Computed properties of TiHf2V (F-43m)

TiHf2V was derived from TiNb2V (F-43m) by replacing Nb by Hf.

How was it computed?
Structure relaxed by r2SCAN in our DFT code. Also run on that structure: PBEsol+SOC (VASP). Relaxed separately: PBEsol (our DFT code).

Computing times, on virtual CPUs of a shared AMD EPYC server
Method | k-points | One run
r2SCAN (our DFT code) | 11×11×11 | 88 s on 1 CPU
r2SCAN (VASP) | 11×11×11 | not given
PBEsol (our DFT code) | 11×11×11 | 54 s on 1 CPU
PBEsol+SOC (VASP) | 11×11×11 | not given
r2SCAN (our DFT code, second run) | 11×11×11 | 43 s on 1 CPU
PBEsol+DMFT (w2dynamics) | 16×16×16 | not given
One run is the wall time to compute the 4-atom cell from scratch, at fixed geometry with those k-points, plus any analysis of its bands, orbitals and charges, which differs between methods. DMFT's k-points and times are for primitive cells, which can have fewer atoms, and one run covers its bands and all the iterations of its loop.

A machine-learned potential finds that this structure, once disturbed, distorts and gains at least 50 meV per atom. r2SCAN tends to overstate a metal's moments. The density of states is a broadened average over interpolated bands, and can be 20% or more from the value at the Fermi level itself. The spins were started parallel, and another order may lie lower.

Where are the atoms?
data_TiHf2V
_symmetry_space_group_name_H-M 'F-43m'
_symmetry_Int_Tables_number 216
_cell_length_a 6.781
_cell_length_b 6.781
_cell_length_c 6.781
_cell_angle_alpha 90
_cell_angle_beta 90
_cell_angle_gamma 90
loop_
_atom_site_label
_atom_site_fract_x
_atom_site_fract_y
_atom_site_fract_z
Ti1 0 0 0
V1 0.25 0.25 0.75
Hf1 0 0 0.5
Hf2 0.25 0.25 0.25

What is known of its stability?
At 0 K, PBEsol finds it unstable, with imaginary vibration at the zone centre (down to 43i cm⁻¹). In r2SCAN it is unstable against its elements.

What does the calculation predict?
Property | Method and value
Formation energy (eV/atom) | PBEsol gives 0.234
Spin moment per atom (μB) | PBEsol gives 0.31, PBEsol+SOC gives 0.27
Volume per atom (Å³) | PBEsol gives 18.09
Density of states at E_F (states/eV per atom) | PBEsol gives 1.72, PBEsol+SOC gives 1.73

OFR2 in the program VASP has no result, as it failed a test of convergence. The hybrid HSE12s in our DFT code has no result, as its electronic state failed the program's own checks. Dynamical mean-field theory (PBEsol+DMFT in w2dynamics; U = 3.7 eV and J = 0.57 eV on Ti d; U = 4.9 eV and J = 0.64 eV on V d) describes the paramagnet at 600 K. Such results depend on U and J. The paramagnet is a metal whose quasiparticles are damped, so its mass enhancement is rough. It has a mass enhancement of 1.8 and unscreened d moments of up to 1.5 μB.